Relaxed structures: CaLa2O2

Films of CaLa2O2 were cut with (100) or (101) faces. Each has the bulk's composition, and bare surfaces. Indices refer to the conventional cell of the ordered crystal (I4/mmm). The in-plane lattice was held at the bulk's, and all atoms relaxed.

CaLa2O2 (I4/mmm), relaxed in PBEsol (our DFT code):
{"group": "I4/mmm", "cell": {"a": 4.098, "c": 17.781}, "sites": [["Ca", "2a", 0, 0, 0], ["La", "4e", 0, 0, 0.3153], ["O", "4d", 0, 0.5, 0.25]]}

CaLa2O2 (I4/mmm), relaxed in LDA (CP2K):
{"group": "I4/mmm", "cell": {"a": 4.085, "c": 17.46}, "sites": [["Ca", "2a", 0, 0, 0], ["La", "4e", 0, 0, 0.3167], ["O", "4d", 0, 0.5, 0.25]]}

The (100) surface of CaLa2O2 (I4/mmm), 8.2 Å film, relaxed in r2SCAN (our DFT code):
20
Lattice="18.3167 0 0 0 4.1315 0 0 0 19.1522" pbc="T T F"
Ca 9.158 2.066 6.44
O 3.738 0 6.674
O 14.579 0 6.674
La 2.787 2.066 6.87
La 15.529 2.066 6.87
La 5.49 0 8.279
La 12.826 0 8.279
O 4.376 2.066 8.559
O 13.941 2.066 8.559
Ca 0 0 9.188
Ca 9.158 2.066 9.964
O 4.783 0 10.593
O 13.534 0 10.593
La 3.668 2.066 10.873
La 14.649 2.066 10.873
La 6.371 0 12.282
La 11.946 0 12.282
O 5.421 2.066 12.478
O 12.896 2.066 12.478
Ca 0 0 12.712

The (100) surface of CaLa2O2 (I4/mmm), 8.2 Å film, relaxed in PBEsol (our DFT code):
20
Lattice="17.7825 0 0 0 4.0984 0 0 0 19.1522" pbc="T T F"
Ca 8.891 2.049 6.439
O 3.58 0 6.704
O 14.202 0 6.704
La 2.637 2.049 6.903
La 15.146 2.049 6.903
La 5.324 0 8.28
La 12.458 0 8.28
O 4.223 2.049 8.571
O 13.56 2.049 8.571
Ca 0 0 9.238
Ca 8.891 2.049 9.914
O 4.669 0 10.581
O 13.114 0 10.581
La 3.567 2.049 10.872
La 14.215 2.049 10.872
La 6.254 0 12.25
La 11.528 0 12.25
O 5.311 2.049 12.448
O 12.471 2.049 12.448
Ca 0 0 12.713

The (100) surface of CaLa2O2 (I4/mmm), 8.2 Å film, relaxed in LDA (CP2K):
20
Lattice="17.4688 0 0 0 4.0848 0 0 0 19.1522" pbc="T T F"
Ca 8.734 2.042 6.435
O 3.442 0 6.728
O 14.027 0 6.728
La 2.488 2.042 6.941
La 14.981 2.042 6.941
La 5.216 0 8.263
La 12.253 0 8.263
O 4.113 2.042 8.589
O 13.356 2.042 8.589
Ca 0 0 9.294
Ca 8.734 2.042 9.858
O 4.622 0 10.563
O 12.847 0 10.563
La 3.519 2.042 10.889
La 13.95 2.042 10.889
La 6.246 0 12.211
La 11.223 0 12.211
O 5.292 2.042 12.424
O 12.177 2.042 12.424
Ca 0 0 12.717

The (101) surface of CaLa2O2 (I4/mmm), 12.0 Å film, relaxed in r2SCAN (our DFT code):
15
Lattice="4.1315 0 0 -2.0657 9.3882 0 0 0 23.5126" pbc="T T F"
La 2.066 2.659 6.582
O 0 3.589 6.737
Ca 2.066 8.441 8.104
O 2.066 3.467 8.692
La 0 4.589 8.912
La 2.066 1.856 10.513
O 0 3.046 10.73
Ca 2.066 7.475 11.756
O 2.066 2.515 12.782
La 0 3.705 13
La 2.066 0.972 14.6
O 0 2.094 14.82
Ca 2.066 6.508 15.408
O 2.066 1.972 16.775
La 0 2.902 16.93

The (101) surface of CaLa2O2 (I4/mmm), 12.0 Å film, relaxed in PBEsol (our DFT code):
15
Lattice="4.0984 0 0 -2.0492 9.1243 0 0 0 23.5126" pbc="T T F"
La 2.049 2.646 6.614
O 0 3.561 6.79
Ca 2.049 8.24 8.133
O 2.049 3.4 8.719
La 0 4.51 8.956
La 2.049 1.797 10.518
O 0 2.963 10.738
Ca 2.049 7.264 11.756
O 2.049 2.441 12.774
La 0 3.607 12.994
La 2.049 0.894 14.557
O 0 2.005 14.793
Ca 2.049 6.289 15.38
O 2.049 1.844 16.723
La 0 2.759 16.898

The (101) surface of CaLa2O2 (I4/mmm), 12.0 Å film, relaxed in LDA (CP2K):
15
Lattice="4.0848 0 0 -2.0424 8.9704 0 0 0 23.5126" pbc="T T F"
La 2.042 2.551 6.625
O 0 3.478 6.808
Ca 2.042 8.088 8.13
O 2.042 3.324 8.733
La 0 4.445 8.955
La 2.042 1.74 10.525
O 0 2.904 10.736
Ca 2.042 7.142 11.756
O 2.042 2.409 12.777
La 0 3.573 12.988
La 2.042 0.869 14.558
O 0 1.989 14.779
Ca 2.042 6.196 15.383
O 2.042 1.836 16.705
La 0 2.763 16.888
